Relaxed structures: NbSiAs

The outermost plane of As on both faces of a (100) film of NbSiAs was replaced by N, Ge or Sn. The film has 18 atoms in its cell. They relaxed, at the in-plane lattice that an earlier step gave it.

A (100) film of NbSiAs, about 10 Å thick, relaxed in PBEsol:
18
Lattice="3.4747 0 0 0 7.8766 0 0 0 21.6887" pbc="T T F"
Si 1.737 7.807 6.499
As 0 3.209 6.62
Nb 0 5.885 6.65
Si 0 0.011 8.197
As 1.737 4.779 8.213
Nb 1.737 2.03 8.259
As 0 3.089 9.986
Nb 0 5.877 9.984
Si 1.737 7.871 9.968
Si 0 0.005 11.721
Nb 1.737 1.999 11.704
As 1.737 4.788 11.702
Nb 0 5.846 13.43
As 0 3.097 13.475
Si 1.737 7.866 13.492
Nb 1.737 1.991 15.038
As 1.737 4.668 15.069
Si 0 0.07 15.19

A (100) film of NbSiAs, about 10 Å thick, relaxed in r2SCAN:
18
Lattice="3.4747 0 0 0 7.8766 0 0 0 21.6887" pbc="T T F"
Si 1.737 7.812 6.466
As 0 3.202 6.559
Nb 0 5.894 6.597
Si 0 0.008 8.171
Nb 1.737 2.038 8.221
As 1.737 4.792 8.169
As 0 3.074 9.977
Nb 0 5.874 9.972
Si 1.737 7.876 9.96
Si 0 0.001 11.728
Nb 1.737 2.002 11.716
As 1.737 4.802 11.712
As 0 3.085 13.519
Nb 0 5.839 13.467
Si 1.737 7.868 13.517
Nb 1.737 1.982 15.092
As 1.737 4.674 15.13
Si 0 0.064 15.223

A (100) film of NbSiAs, about 10 Å thick, with N for the outermost As, relaxed in PBEsol:
18
Lattice="3.4747 0 0 0 7.8766 0 0 0 21.6916" pbc="T T F"
Si 1.737 7.091 6.313
Nb 0 5.149 6.784
N 0 3.085 6.905
Nb 1.737 2.18 7.807
Si 0 7.752 7.94
As 1.737 4.728 8.564
Si 1.737 0.048 9.841
As 0 2.915 9.855
Nb 0 5.899 10.026
Nb 1.737 1.977 11.666
As 1.737 4.962 11.836
Si 0 7.828 11.851
As 0 3.149 13.128
Si 1.737 0.124 13.752
Nb 0 5.697 13.885
N 1.737 4.792 14.786
Nb 1.737 2.728 14.908
Si 0 0.786 15.378

A (100) film of NbSiAs, about 10 Å thick, with N for the outermost As, relaxed in r2SCAN:
18
Lattice="3.4747 0 0 0 7.8766 0 0 0 21.6916" pbc="T T F"
Si 1.737 7.114 6.273
Nb 0 5.138 6.746
N 0 3.095 6.812
Nb 1.737 2.167 7.785
Si 0 7.752 7.91
As 1.737 4.725 8.536
Si 1.737 0.039 9.841
As 0 2.909 9.831
Nb 0 5.89 10.028
Nb 1.737 1.986 11.664
As 1.737 4.968 11.861
Si 0 7.838 11.85
As 0 3.151 13.155
Si 1.737 0.124 13.781
Nb 0 5.71 13.907
Nb 1.737 2.739 14.946
N 1.737 4.782 14.879
Si 0 0.763 15.419

A (100) film of NbSiAs, about 10 Å thick, with Ge for the outermost As, relaxed in PBEsol:
18
Lattice="3.4747 0 0 0 7.8766 0 0 0 21.6916" pbc="T T F"
Si 1.737 0.017 6.487
Ge 0 3.295 6.559
Nb 0 5.964 6.591
As 1.737 4.779 8.142
Si 0 0.034 8.203
Nb 1.737 2.026 8.296
Si 1.737 0.003 9.972
As 0 3.088 9.992
Nb 0 5.871 9.977
Nb 1.737 2.005 11.715
As 1.737 4.788 11.7
Si 0 7.874 11.72
Nb 0 5.851 13.396
Si 1.737 7.843 13.488
As 0 3.098 13.55
Nb 1.737 1.912 15.101
Ge 1.737 4.582 15.133
Si 0 7.86 15.204

A (100) film of NbSiAs, about 10 Å thick, with Ge for the outermost As, relaxed in r2SCAN:
18
Lattice="3.4747 0 0 0 7.8766 0 0 0 21.6916" pbc="T T F"
Si 1.737 0.041 6.456
Ge 0 3.31 6.502
Nb 0 5.994 6.526
As 1.737 4.793 8.074
Si 0 0.037 8.176
Nb 1.737 2.041 8.266
Si 1.737 0.012 9.963
As 0 3.077 9.99
Nb 0 5.869 9.959
Nb 1.737 2.007 11.732
As 1.737 4.799 11.702
Si 0 7.864 11.729
Nb 0 5.835 13.425
Si 1.737 7.839 13.515
As 0 3.083 13.617
Nb 1.737 1.883 15.166
Ge 1.737 4.567 15.189
Si 0 7.836 15.236

A (100) film of NbSiAs, about 10 Å thick, with Sn for the outermost As, relaxed in PBEsol:
18
Lattice="3.4747 0 0 0 7.8766 0 0 0 21.6916" pbc="T T F"
Sn 0 3.182 6.291
Si 1.737 0.06 6.504
Nb 0 6.034 6.575
As 1.737 4.796 8.101
Si 0 0.053 8.223
Nb 1.737 2.017 8.346
As 0 3.097 10.003
Nb 0 5.867 9.967
Si 1.737 7.874 9.98
Si 0 0.003 11.712
Nb 1.737 2.01 11.725
As 1.737 4.78 11.689
Nb 0 5.86 13.345
Si 1.737 7.824 13.469
As 0 3.08 13.591
Nb 1.737 1.842 15.116
Si 0 7.817 15.188
Sn 1.737 4.695 15.401

A (100) film of NbSiAs, about 10 Å thick, with Sn for the outermost As, relaxed in r2SCAN:
18
Lattice="3.4747 0 0 0 7.8766 0 0 0 21.6916" pbc="T T F"
Sn 0 3.196 6.23
Si 1.737 0.087 6.474
Nb 0 6.069 6.507
As 1.737 4.817 8.03
Si 0 0.056 8.196
Nb 1.737 2.032 8.317
Nb 0 5.866 9.949
Si 1.737 0.008 9.971
As 0 3.086 10.002
Nb 1.737 2.011 11.743
As 1.737 4.791 11.689
Si 0 7.868 11.721
Nb 0 5.844 13.374
Si 1.737 7.82 13.496
As 0 3.06 13.662
Nb 1.737 1.808 15.185
Si 0 7.789 15.218
Sn 1.737 4.681 15.461
